Relaxed structures: Sn2S3Se

Sheets with different numbers of (001) layers were taken from layered Sn2S3Se, stacked as in the bulk. Indices refer to the conventional cell of the ordered crystal (Pmn21). On the hexagonal axes of the simpler crystal in which S and Se aren't told apart, (001) is of the type {0001}. Each sheet stands free in vacuum, and its atoms and in-plane lattice relaxed.

Sn2S3Se (Pmn21), relaxed in PBE+D3(BJ) (VASP):
{"group": "Pmn2_1", "cell": {"a": 3.712, "b": 6.419, "c": 11.75}, "sites": [["S", "2a", 0, 0.0819, 0.7477], ["S", "2a", 0, 0.4156, 0.2477], ["S", "2a", 0, 0.7503, 0.4971], ["Se", "2a", 0, 0.7491, 0.0118], ["Sn", "2a", 0, 0.0821, 0.3732], ["Sn", "2a", 0, 0.4149, 0.8724]]}

A sheet of Sn2S3Se (Pmn21), 1 layer, relaxed in PBE+D3(BJ) (VASP):
6
Lattice="3.7053 0 0 0 6.4079 0 0 0 16.1033" pbc="T T F"
S 1.853 0.53 6.492
S 0 3.739 6.499
Sn 1.853 2.658 7.971
Sn 0 5.882 7.967
S 0 1.595 9.436
Se 1.853 4.806 9.609

A sheet of Sn2S3Se (Pmn21), 2 layers, relaxed in PBE+D3(BJ) (VASP):
12
Lattice="3.7077 0 0 0 6.4123 0 0 0 21.9785" pbc="T T F"
S 1.854 0.534 6.476
S 0 3.74 6.485
Sn 0 5.887 7.947
Sn 1.854 2.66 7.956
S 0 1.596 9.421
Se 1.854 4.811 9.586
S 1.854 2.663 12.389
S 0 5.888 12.389
Sn 1.854 0.526 13.867
Sn 0 3.75 13.856
S 1.854 4.81 15.324
Se 0 1.607 15.504
